Relaxed structures: SnSiO4

In SnSiO4, a fraction x of the Si atoms was replaced by Ge. Every composition used one cell of 18 atoms with 3 of these sites, and the atoms and the lattice relaxed.

SnSiO4 (P2), relaxed in r2SCAN (VASP):
{"group": "P2", "cell": {"a": 5.114, "b": 5.654, "c": 9.742, "beta": 94.15}, "sites": [["O", "2e", 0.1519, 0.7061, 0.2076], ["O", "2e", 0.1946, 0.489, 0.6387], ["O", "2e", 0.2624, 0.1195, 0.4154], ["O", "2e", 0.2805, 0.921, 0.7396], ["O", "2e", 0.3085, 0.216, 0.0863], ["O", "2e", 0.3102, 0.5473, 0.9026], ["Si", "1c", 0.5, 0.3798, 0], ["Si", "2e", 0.1555, 0.661, 0.7684], ["Sn", "1b", 0, 0.3001, 0.5], ["Sn", "2e", 0.3473, 0, 0.2397]]}

Sn3Si2GeO12 (P2), unstable to distortion according to a learned potential, relaxed in r2SCAN (VASP):
{"group": "P2", "cell": {"a": 5.103, "b": 5.688, "c": 9.814, "beta": 93.95}, "sites": [["Ge", "1c", 0.5, 0.3836, 0], ["O", "2e", 0.1707, 0.7018, 0.2199], ["O", "2e", 0.1933, 0.4816, 0.6412], ["O", "2e", 0.264, 0.9213, 0.7316], ["O", "2e", 0.2676, 0.1182, 0.4205], ["O", "2e", 0.2876, 0.5677, 0.9047], ["O", "2e", 0.2979, 0.2086, 0.0946], ["Si", "2e", 0.1414, 0.6622, 0.7642], ["Sn", "1b", 0, 0.2987, 0.5], ["Sn", "2e", 0.362, 0.9975, 0.2482]]}

Sn3Si2GeO12 (P2), unstable to distortion according to a learned potential, relaxed in PBE (VASP):
{"group": "P2", "cell": {"a": 5.21, "b": 5.836, "c": 9.896, "beta": 93.63}, "sites": [["Ge", "1c", 0.5, 0.3731, 0], ["O", "2e", 0.1455, 0.7094, 0.2182], ["O", "2e", 0.2021, 0.4901, 0.636], ["O", "2e", 0.2613, 0.1273, 0.4184], ["O", "2e", 0.2884, 0.2038, 0.0904], ["O", "2e", 0.2919, 0.9143, 0.7346], ["O", "2e", 0.2978, 0.555, 0.9013], ["Si", "2e", 0.1612, 0.6626, 0.7631], ["Sn", "1b", 0, 0.3095, 0.5], ["Sn", "2e", 0.3409, 0.9964, 0.2457]]}

Sn3SiGe2O12 (P2), relaxed in r2SCAN (VASP):
{"group": "P2", "cell": {"a": 5.11, "b": 5.73, "c": 9.878, "beta": 93.23}, "sites": [["Ge", "2e", 0.1326, 0.6566, 0.7694], ["O", "2e", 0.2021, 0.7024, 0.2131], ["O", "2e", 0.2023, 0.47, 0.6369], ["O", "2e", 0.2534, 0.9382, 0.7372], ["O", "2e", 0.267, 0.111, 0.4181], ["O", "2e", 0.291, 0.5523, 0.9167], ["O", "2e", 0.3246, 0.2241, 0.0955], ["Si", "1c", 0.5, 0.3864, 0], ["Sn", "1b", 0, 0.2892, 0.5], ["Sn", "2e", 0.3709, 0.0075, 0.2445]]}

SnGeO4 (P2), unstable to distortion according to a learned potential, relaxed in r2SCAN (VASP):
{"group": "P2", "cell": {"a": 5.117, "b": 5.749, "c": 9.919, "beta": 93.04}, "sites": [["Ge", "1c", 0.5, 0.3923, 0], ["Ge", "2e", 0.1193, 0.6577, 0.7655], ["O", "2e", 0.1978, 0.4627, 0.6392], ["O", "2e", 0.2176, 0.6982, 0.2226], ["O", "2e", 0.2397, 0.938, 0.7291], ["O", "2e", 0.2703, 0.5758, 0.9193], ["O", "2e", 0.2718, 0.1073, 0.4226], ["O", "2e", 0.3127, 0.2177, 0.1027], ["Sn", "1b", 0, 0.2843, 0.5], ["Sn", "2e", 0.3845, 0.0042, 0.2512]]}

SnGeO4 (P2), unstable to distortion according to a learned potential, relaxed in PBE (VASP):
{"group": "P2", "cell": {"a": 5.211, "b": 5.906, "c": 10.019, "beta": 92.71}, "sites": [["Ge", "1c", 0.5, 0.3817, 0], ["Ge", "2e", 0.138, 0.6585, 0.7649], ["O", "2e", 0.1958, 0.7032, 0.2227], ["O", "2e", 0.2085, 0.4698, 0.6351], ["O", "2e", 0.2641, 0.9329, 0.733], ["O", "2e", 0.2646, 0.116, 0.4212], ["O", "2e", 0.2764, 0.564, 0.918], ["O", "2e", 0.3031, 0.2135, 0.0998], ["Sn", "1b", 0, 0.2973, 0.5], ["Sn", "2e", 0.3643, 0.0026, 0.2492]]}
